NaRb3H4 (Pmmm)

This crystal was built from NaLi3H4 (Pmmm; itself made from LiH by substitution) by replacing Li by Rb.

Method
r2SCAN: meta-GGA DFT (VASP), gave the structure
PBE: plane-wave DFT (VASP), relaxed for itself
PET-OMat-S: machine-learned potential, relaxed for itself

Computing times, on virtual CPUs of a shared server
Method | k-points | One run
r2SCAN (VASP) | 8×5×4 | not given
r2SCAN (GPAW) | 8×5×4 | 3.3 min on 2 CPUs
PBE (VASP) | 8×5×4 | not given
PET-OMat-S | n/a | under 1 s on 1 CPU
One run is the wall time to compute the 8-atom cell from scratch, at fixed geometry with those k-points, plus any analysis of its bands, orbitals and charges, which differs between methods.

A machine-learned potential finds that this structure, once disturbed, distorts and gains at least 9 meV per atom.

Structure
The crystal is orthorhombic (Pmmm). Its primitive cell in extended XYZ format, in Å:
8
Lattice="0 0 3.9839 -5.8196 0 0 0 -8.2258 0" pbc="T T T"
H -2.91 0 0
H 0 -6.472 1.992
H -2.91 -4.113 0
H 0 -1.754 1.992
Rb -2.91 -6.263 1.992
Rb 0 -4.113 0
Rb -2.91 -1.963 1.992
Na 0 0 0

Rb has 6 H at 2.80 to 3.09 Å; Na has 6 H at 2.65 to 2.91 Å.

Properties
Property | r2SCAN | PBE | PET-OMat-S
Band gap (eV) | 2.83 | 2.39 | n/a
Formation energy (eV/atom) | −0.215 | −0.118 | −0.138
Volume per atom (Å³) | 23.84 | 24.37 | 24.34
Bulk modulus (GPa) | n/a | n/a | 13
Harmonic-mean electron mass (m_e) | 0.498 | 0.493 | n/a
Shear modulus (GPa) | n/a | n/a | 7
Debye temperature from elasticity (K) | n/a | n/a | 196
Highest TO phonon at Γ (cm⁻¹) | n/a | 781 | 792

In r2SCAN the gap is direct; the valence edge is mainly H s and Rb p; the conduction edge is mainly Na s and Rb d. Local-orbital LDA in the program SIESTA disagrees on the volume per atom, giving 21.83 Å³.

Stability
At 0 K, PBE finds it unstable, with imaginary vibration at the zone centre (down to 250i cm⁻¹).